Relaxed structures: PdAu

The outermost plane of Au on both faces of a (110) film of PdAu was replaced by Cu, Ag or Pt. The film has 10 atoms in its cell. They relaxed, at the in-plane lattice that an earlier step gave it.

A (110) film of PdAu, about 10 Å thick ({100} on the underlying cubic axes), relaxed in PBEsol:
10
Lattice="3.9642 0 0 0 3.9807 0 0 0 21.0079" pbc="T T F"
Au 1.982 0 6.512
Pd 0 1.99 6.578
Pd 0 0 8.52
Au 1.982 1.99 8.514
Au 1.982 0 10.504
Pd 0 1.99 10.504
Pd 0 0 12.487
Au 1.982 1.99 12.494
Pd 0 1.99 14.43
Au 1.982 0 14.496

A (110) film of PdAu, about 10 Å thick ({100} on the underlying cubic axes), with Cu for the outermost Au, relaxed in PBEsol:
10
Lattice="3.9642 0 0 0 3.9807 0 0 0 20.9843" pbc="T T F"
Pd 0 1.99 6.616
Cu 1.982 0 6.815
Pd 0 0 8.505
Au 1.982 1.99 8.49
Au 1.982 0 10.492
Pd 0 1.99 10.492
Pd 0 0 12.479
Au 1.982 1.99 12.494
Cu 1.982 0 14.169
Pd 0 1.99 14.368

A (110) film of PdAu, about 10 Å thick ({100} on the underlying cubic axes), with Ag for the outermost Au, relaxed in PBEsol:
10
Lattice="3.9642 0 0 0 3.9807 0 0 0 20.9843" pbc="T T F"
Ag 1.982 0 6.493
Pd 0 1.99 6.608
Pd 0 0 8.515
Au 1.982 1.99 8.496
Au 1.982 0 10.492
Pd 0 1.99 10.492
Pd 0 0 12.469
Au 1.982 1.99 12.489
Pd 0 1.99 14.376
Ag 1.982 0 14.491

A (110) film of PdAu, about 10 Å thick ({100} on the underlying cubic axes), with Pt for the outermost Au, relaxed in PBEsol:
10
Lattice="3.9642 0 0 0 3.9807 0 0 0 20.9843" pbc="T T F"
Pd 0 1.99 6.536
Pt 1.982 0 6.647
Pd 0 0 8.493
Au 1.982 1.99 8.513
Au 1.982 0 10.492
Pd 0 1.99 10.492
Pd 0 0 12.491
Au 1.982 1.99 12.472
Pt 1.982 0 14.338
Pd 0 1.99 14.448
